Relaxed structures: Na3Ca3AlAs4

In Na3Ca3AlAs4, one As atom in 16 (4-fold site) was replaced by Si, P or Se. All runs used one cell of 44 atoms, in which the atoms and the lattice relaxed.

Na3Ca3AlAs4 (P63mc), relaxed in r2SCAN:
{"group": "P6_3mc", "cell": {"a": 9.391, "c": 7.194}, "sites": [["Al", "2b", "1/3", "2/3", 0.7061], ["As", "2b", "1/3", "2/3", 0.0551], ["As", "6c", 0.1902, 0.3805, 0.5997], ["Ca", "6c", 0.0503, 0.5252, 0.3279], ["Na", "6c", 0.1369, 0.2737, 0.999]]}

Na3Ca3AlAs4 (P63mc), relaxed in PBEsol:
{"group": "P6_3mc", "cell": {"a": 9.361, "c": 7.12}, "sites": [["Al", "2b", "1/3", "2/3", 0.2955], ["As", "2b", "1/3", "2/3", 0.9437], ["As", "6c", 0.1901, 0.3801, 0.4024], ["Ca", "6c", 0.0497, 0.5248, 0.6722], ["Na", "6c", 0.137, 0.2741, 0.9987]]}

Na3Ca3AlAs4 (P63mc), relaxed in r2SCAN50:
{"group": "P6_3mc", "cell": {"a": 9.349, "c": 7.186}, "sites": [["Al", "2b", "1/3", "2/3", 0.7058], ["As", "2b", "1/3", "2/3", 0.0527], ["As", "6c", 0.1904, 0.3807, 0.601], ["Ca", "6c", 0.0494, 0.5247, 0.3276], ["Na", "6c", 0.1365, 0.273, 0.9989]]}

Na3Ca3AlAs4 (P63mc), relaxed in HSE06:
{"group": "P6_3mc", "cell": {"a": 9.41, "c": 7.206}, "sites": [["Al", "2b", "1/3", "2/3", 0.2946], ["As", "2b", "1/3", "2/3", 0.9462], ["As", "6c", 0.1903, 0.3807, 0.4002], ["Ca", "6c", 0.0502, 0.5251, 0.6724], ["Na", "6c", 0.1371, 0.2742, 0.0001]]}

Si substituting for As (4-fold site) in Na3Ca3AlAs4 (P63mc), 1 in 16, spin-polarized, relaxed in r2SCAN:
{"group": "P3m1", "cell": {"a": 9.393, "c": 14.43}, "sites": [["Al", "1b", "1/3", "2/3", 0.3538], ["Al", "1b", "1/3", "2/3", 0.8523], ["Al", "1c", "2/3", "1/3", 0.1029], ["Al", "1c", "2/3", "1/3", 0.6032], ["As", "1b", "1/3", "2/3", 0.5278], ["As", "1c", "2/3", "1/3", 0.2774], ["As", "1c", "2/3", "1/3", 0.7776], ["As", "3d", 0.1897, 0.3794, 0.7979], ["As", "3d", 0.19, 0.38, 0.3015], ["As", "3d", 0.3804, 0.1902, 0.0499], ["As", "3d", 0.3809, 0.1905, 0.5497], ["Ca", "3d", 0.0498, 0.5249, 0.1658], ["Ca", "3d", 0.0504, 0.5252, 0.6638], ["Ca", "3d", 0.5243, 0.0486, 0.9135], ["Ca", "3d", 0.5251, 0.0501, 0.4145], ["Na", "3d", 0.1363, 0.2726, 0.9983], ["Na", "3d", 0.137, 0.2739, 0.5008], ["Na", "3d", 0.273, 0.1365, 0.25], ["Na", "3d", 0.2742, 0.1371, 0.7484], ["Si", "1b", "1/3", "2/3", 0.0248]]}

Si substituting for As (4-fold site) in Na3Ca3AlAs4 (P63mc), 1 in 16, spin-polarized, relaxed in PBEsol:
{"group": "P3m1", "cell": {"a": 9.361, "c": 14.276}, "sites": [["Al", "1b", "1/3", "2/3", 0.3528], ["Al", "1b", "1/3", "2/3", 0.8514], ["Al", "1c", "2/3", "1/3", 0.1022], ["Al", "1c", "2/3", "1/3", 0.6025], ["As", "1b", "1/3", "2/3", 0.5284], ["As", "1c", "2/3", "1/3", 0.278], ["As", "1c", "2/3", "1/3", 0.7784], ["As", "3d", 0.1896, 0.3792, 0.7967], ["As", "3d", 0.1898, 0.3797, 0.3004], ["As", "3d", 0.3802, 0.1901, 0.0489], ["As", "3d", 0.3806, 0.1903, 0.5486], ["Ca", "3d", 0.0492, 0.5246, 0.1654], ["Ca", "3d", 0.0497, 0.5248, 0.6637], ["Ca", "3d", 0.5237, 0.0475, 0.9135], ["Ca", "3d", 0.5247, 0.0493, 0.4144], ["Na", "3d", 0.1369, 0.2738, 0.9998], ["Na", "3d", 0.1371, 0.2743, 0.5022], ["Na", "3d", 0.2734, 0.1367, 0.2511], ["Na", "3d", 0.2745, 0.1373, 0.7497], ["Si", "1b", "1/3", "2/3", 0.0253]]}

P substituting for As (4-fold site) in Na3Ca3AlAs4 (P63mc), 1 in 16, relaxed in r2SCAN:
{"group": "P3m1", "cell": {"a": 9.384, "c": 14.352}, "sites": [["Al", "1b", "1/3", "2/3", 0.3525], ["Al", "1b", "1/3", "2/3", 0.8586], ["Al", "1c", "2/3", "1/3", 0.1037], ["Al", "1c", "2/3", "1/3", 0.6028], ["As", "1b", "1/3", "2/3", 0.5274], ["As", "1c", "2/3", "1/3", 0.278], ["As", "1c", "2/3", "1/3", 0.7774], ["As", "3d", 0.1903, 0.3806, 0.2989], ["As", "3d", 0.1908, 0.3815, 0.8013], ["As", "3d", 0.38, 0.19, 0.55], ["As", "3d", 0.3806, 0.1903, 0.0495], ["Ca", "3d", 0.0508, 0.5254, 0.6645], ["Ca", "3d", 0.0537, 0.5269, 0.1619], ["Ca", "3d", 0.5251, 0.0501, 0.4136], ["Ca", "3d", 0.5255, 0.051, 0.9136], ["Na", "3d", 0.1368, 0.2736, 0.4989], ["Na", "3d", 0.1373, 0.2746, 0.9998], ["Na", "3d", 0.2726, 0.1363, 0.7504], ["Na", "3d", 0.2753, 0.1376, 0.2492], ["P", "1b", "1/3", "2/3", 0.0273]]}

P substituting for As (4-fold site) in Na3Ca3AlAs4 (P63mc), 1 in 16, relaxed in PBEsol:
{"group": "P3m1", "cell": {"a": 9.352, "c": 14.207}, "sites": [["Al", "1b", "1/3", "2/3", 0.3518], ["Al", "1b", "1/3", "2/3", 0.8582], ["Al", "1c", "2/3", "1/3", 0.1029], ["Al", "1c", "2/3", "1/3", 0.6019], ["As", "1b", "1/3", "2/3", 0.528], ["As", "1c", "2/3", "1/3", 0.2786], ["As", "1c", "2/3", "1/3", 0.778], ["As", "3d", 0.1901, 0.3802, 0.2978], ["As", "3d", 0.1907, 0.3814, 0.8003], ["As", "3d", 0.3796, 0.1898, 0.549], ["As", "3d", 0.3802, 0.1901, 0.0485], ["Ca", "3d", 0.0501, 0.5251, 0.6644], ["Ca", "3d", 0.0534, 0.5267, 0.1618], ["Ca", "3d", 0.5247, 0.0495, 0.4135], ["Ca", "3d", 0.5252, 0.0505, 0.9135], ["Na", "3d", 0.1369, 0.2738, 0.4999], ["Na", "3d", 0.1376, 0.2751, 0.001], ["Na", "3d", 0.2728, 0.1364, 0.7516], ["Na", "3d", 0.2757, 0.1378, 0.2502], ["P", "1b", "1/3", "2/3", 0.0282]]}

P substituting for As (4-fold site) in Na3Ca3AlAs4 (P63mc), 1 in 16, relaxed in r2SCAN50:
{"group": "P3m1", "cell": {"a": 9.342, "c": 14.335}, "sites": [["Al", "1b", "1/3", "2/3", 0.3524], ["Al", "1b", "1/3", "2/3", 0.8583], ["Al", "1c", "2/3", "1/3", 0.1035], ["Al", "1c", "2/3", "1/3", 0.6027], ["As", "1b", "1/3", "2/3", 0.5262], ["As", "1c", "2/3", "1/3", 0.2767], ["As", "1c", "2/3", "1/3", 0.7762], ["As", "3d", 0.1904, 0.3809, 0.2995], ["As", "3d", 0.1908, 0.3817, 0.8019], ["As", "3d", 0.3803, 0.1901, 0.5506], ["As", "3d", 0.3809, 0.1904, 0.0502], ["Ca", "3d", 0.05, 0.525, 0.6643], ["Ca", "3d", 0.0528, 0.5264, 0.1618], ["Ca", "3d", 0.5247, 0.0493, 0.4134], ["Ca", "3d", 0.5251, 0.0502, 0.9135], ["Na", "3d", 0.1364, 0.2728, 0.4989], ["Na", "3d", 0.1368, 0.2737, 0.9997], ["Na", "3d", 0.272, 0.136, 0.7503], ["Na", "3d", 0.2745, 0.1373, 0.2491], ["P", "1b", "1/3", "2/3", 0.0261]]}

P substituting for As (4-fold site) in Na3Ca3AlAs4 (P63mc), 1 in 16, relaxed in HSE06:
{"group": "P3m1", "cell": {"a": 9.402, "c": 14.374}, "sites": [["Al", "1b", "1/3", "2/3", 0.3522], ["Al", "1b", "1/3", "2/3", 0.8587], ["Al", "1c", "2/3", "1/3", 0.1034], ["Al", "1c", "2/3", "1/3", 0.6024], ["As", "1b", "1/3", "2/3", 0.5268], ["As", "1c", "2/3", "1/3", 0.2774], ["As", "1c", "2/3", "1/3", 0.7767], ["As", "3d", 0.1904, 0.3808, 0.2989], ["As", "3d", 0.1909, 0.3818, 0.8015], ["As", "3d", 0.3801, 0.1901, 0.5501], ["As", "3d", 0.3808, 0.1904, 0.0496], ["Ca", "3d", 0.0507, 0.5253, 0.6643], ["Ca", "3d", 0.0539, 0.5269, 0.1616], ["Ca", "3d", 0.525, 0.05, 0.4133], ["Ca", "3d", 0.5255, 0.051, 0.9134], ["Na", "3d", 0.137, 0.274, 0.4993], ["Na", "3d", 0.1375, 0.2751, 0.0002], ["Na", "3d", 0.273, 0.1365, 0.7509], ["Na", "3d", 0.2758, 0.1379, 0.2495], ["P", "1b", "1/3", "2/3", 0.0269]]}

Se substituting for As (4-fold site) in Na3Ca3AlAs4 (P63mc), 1 in 16, relaxed in r2SCAN:
{"group": "P3m1", "cell": {"a": 9.417, "c": 14.314}, "sites": [["Al", "1b", "1/3", "2/3", 0.3521], ["Al", "1b", "1/3", "2/3", 0.8461], ["Al", "1c", "2/3", "1/3", 0.1023], ["Al", "1c", "2/3", "1/3", 0.6013], ["As", "1b", "1/3", "2/3", 0.5281], ["As", "1c", "2/3", "1/3", 0.2778], ["As", "1c", "2/3", "1/3", 0.7769], ["As", "3d", 0.1901, 0.3802, 0.8039], ["As", "3d", 0.1906, 0.3812, 0.2982], ["As", "3d", 0.3796, 0.1898, 0.5502], ["As", "3d", 0.3808, 0.1904, 0.0495], ["Ca", "3d", 0.0439, 0.522, 0.1667], ["Ca", "3d", 0.048, 0.524, 0.6632], ["Ca", "3d", 0.5248, 0.0496, 0.4145], ["Ca", "3d", 0.5272, 0.0545, 0.9123], ["Na", "3d", 0.1296, 0.2593, 0.9998], ["Na", "3d", 0.1344, 0.2688, 0.4977], ["Na", "3d", 0.2676, 0.1338, 0.2503], ["Na", "3d", 0.2683, 0.1342, 0.7491], ["Se", "1b", "1/3", "2/3", 0.0312]]}

Se substituting for As (4-fold site) in Na3Ca3AlAs4 (P63mc), 1 in 16, relaxed in PBEsol:
{"group": "P3m1", "cell": {"a": 9.392, "c": 14.154}, "sites": [["Al", "1b", "1/3", "2/3", 0.3512], ["Al", "1b", "1/3", "2/3", 0.8464], ["Al", "1c", "2/3", "1/3", 0.1016], ["Al", "1c", "2/3", "1/3", 0.6002], ["As", "1b", "1/3", "2/3", 0.5286], ["As", "1c", "2/3", "1/3", 0.2786], ["As", "1c", "2/3", "1/3", 0.7773], ["As", "3d", 0.1899, 0.3799, 0.8029], ["As", "3d", 0.1906, 0.3811, 0.2967], ["As", "3d", 0.3793, 0.1896, 0.549], ["As", "3d", 0.3807, 0.1904, 0.0484], ["Ca", "3d", 0.0434, 0.5217, 0.1662], ["Ca", "3d", 0.0474, 0.5237, 0.6632], ["Ca", "3d", 0.5244, 0.0488, 0.4143], ["Ca", "3d", 0.5268, 0.0535, 0.9122], ["Na", "3d", 0.1305, 0.2611, 0.0016], ["Na", "3d", 0.1347, 0.2695, 0.4987], ["Na", "3d", 0.269, 0.1345, 0.2519], ["Na", "3d", 0.2692, 0.1346, 0.7504], ["Se", "1b", "1/3", "2/3", 0.0313]]}

Se substituting for As (4-fold site) in Na3Ca3AlAs4 (P63mc), 1 in 16, relaxed in HSE06:
{"group": "P3m1", "cell": {"a": 9.453, "c": 14.323}, "sites": [["Al", "1b", "1/3", "2/3", 0.352], ["Al", "1b", "1/3", "2/3", 0.8475], ["Al", "1c", "2/3", "1/3", 0.1019], ["Al", "1c", "2/3", "1/3", 0.6014], ["As", "1b", "1/3", "2/3", 0.5275], ["As", "1c", "2/3", "1/3", 0.2773], ["As", "1c", "2/3", "1/3", 0.7763], ["As", "3d", 0.1905, 0.3809, 0.8039], ["As", "3d", 0.1909, 0.3819, 0.2978], ["As", "3d", 0.38, 0.19, 0.5503], ["As", "3d", 0.3809, 0.1905, 0.0496], ["Ca", "3d", 0.0432, 0.5216, 0.1658], ["Ca", "3d", 0.0477, 0.5238, 0.6633], ["Ca", "3d", 0.5249, 0.0499, 0.4138], ["Ca", "3d", 0.5274, 0.0547, 0.9122], ["Na", "3d", 0.1296, 0.2592, 0.9997], ["Na", "3d", 0.1357, 0.2714, 0.4984], ["Na", "3d", 0.2687, 0.1344, 0.2511], ["Na", "3d", 0.2688, 0.1344, 0.7505], ["Se", "1b", "1/3", "2/3", 0.0296]]}
